PbNbVO6 (R3)

The starting structure is that of PbNb2O6 (R3), with the Nb on one of its sites replaced by V.

Method
VASP relaxed the atoms and the lattice in PBE+U, with PBE PAW potentials (O, V_pv, Nb_pv, Pb_d), a 520 eV cutoff, Gaussian smearing of 0.05 eV, U = 3.25 eV on V d and 3×3×3 k-points along the computed cell's own vectors. r2SCAN was run once at that geometry, with no U, from the same starting spins. The spins are collinear and spin–orbit coupling is left out, so no moment has an orbital part. An atom's moment is the part within a sphere round it, so the atoms' moments needn't add up to the cell's.

Computing times, on virtual CPUs of a shared server
Method | k-points | Work | Runs | Total CPU time
PBE+U (VASP) | 3×3×3 | 1 cell of 27 atoms, relaxed | 3 | 77 min
r2SCAN (VASP) | 3×3×3 | 1 cell of 27 atoms, fixed geometry | 1 | 38 min
A total includes any relaxation, mostly from another method's geometry, and further runs for band edges, spin states, other properties or references, whose cells and meshes can differ.

The PBE+U formation energy is against the pure elements, each relaxed by the same method but with no U on V. It includes the fitted corrections of Wang et al. (2021) that the Materials Project uses: −0.687 eV for each O and −1.700 eV for each V. In a test on known compounds, such values lay typically 0.05 eV per atom from measured enthalpies, and over 0.18 in one case of ten. It doesn't show whether the crystal is stable against other compounds.

Structure
The crystal is trigonal (R3). Its 27-atom cell in JSON:
{"lattice_angstrom": [[5.1732, 2.9867, 4.0189], [-5.1732, 2.9867, 4.0189], [0.0, -5.9735, 4.0189]], "species": ["O", "O", "O", "O", "O", "O", "O", "O", "O", "O", "O", "O", "O", "O", "O", "O", "O", "O", "V", "V", "V", "Nb", "Nb", "Nb", "Pb", "Pb", "Pb"], "fractional": [[0.6091, 0.0355, 0.323], [0.323, 0.6091, 0.0355], [0.0355, 0.323, 0.6091], [0.0408, 0.6036, 0.3134], [0.3134, 0.0408, 0.6036], [0.6036, 0.3134, 0.0408], [0.2402, 0.2308, 0.9517], [0.9517, 0.2402, 0.2308], [0.2308, 0.9517, 0.2402], [0.9592, 0.9456, 0.4879], [0.4879, 0.9592, 0.9456], [0.9456, 0.4879, 0.9592], [0.4211, 0.4077, 0.711], [0.711, 0.4211, 0.4077], [0.4077, 0.711, 0.4211], [0.7072, 0.6892, 0.1584], [0.1584, 0.7072, 0.6892], [0.6892, 0.1584, 0.7072], [0.8624, 0.4961, 0.2003], [0.2003, 0.8624, 0.4961], [0.4961, 0.2003, 0.8624], [0.4615, 0.7987, 0.1564], [0.1564, 0.4615, 0.7987], [0.7987, 0.1564, 0.4615], [0.0075, 0.0075, 0.0075], [0.6369, 0.6369, 0.6369], [0.3052, 0.3052, 0.3052]]}

Spin moments in μB, in the same order of atoms:
PBE+U: 0.00 0.00 0.00 0.00 0.00 0.00 0.00 0.00 0.00 0.00 0.00 0.00 0.00 0.00 0.00 0.00 0.00 0.00 0.00 0.00 0.00 0.00 0.00 0.00 0.00 0.00 0.00
r2SCAN: 0.00 0.00 0.00 0.00 0.00 0.00 0.00 0.00 0.00 0.00 0.00 0.00 0.00 0.00 0.00 0.00 0.00 0.00 0.00 0.00 0.00 0.00 0.00 0.00 0.00 0.00 0.00

Results
Property | Method and value
Net spin moment of the 27-atom cell | PBE+U gives 0.00 μB, r2SCAN gives 0.01 μB
Formation energy | PBE+U gives −2.466 eV/atom
Volume | PBE+U gives 13.80 Å³ per atom

In PBE+U the state given has no atom with a moment of 0.1 μB or more, and a gap at the computed k-points. Its spins started with sizes of 3 μB on V and 0.6 μB on Nb. The crystal was first relaxed from a start with parallel spins, and one other pattern of signs was then tried at that geometry. That ended with much the same moments as the first. An order that wasn't tried may lie lower. The relaxation kept the symmetry of the atoms and their starting spins. Any distortions of under 0.02 Å were then averaged out.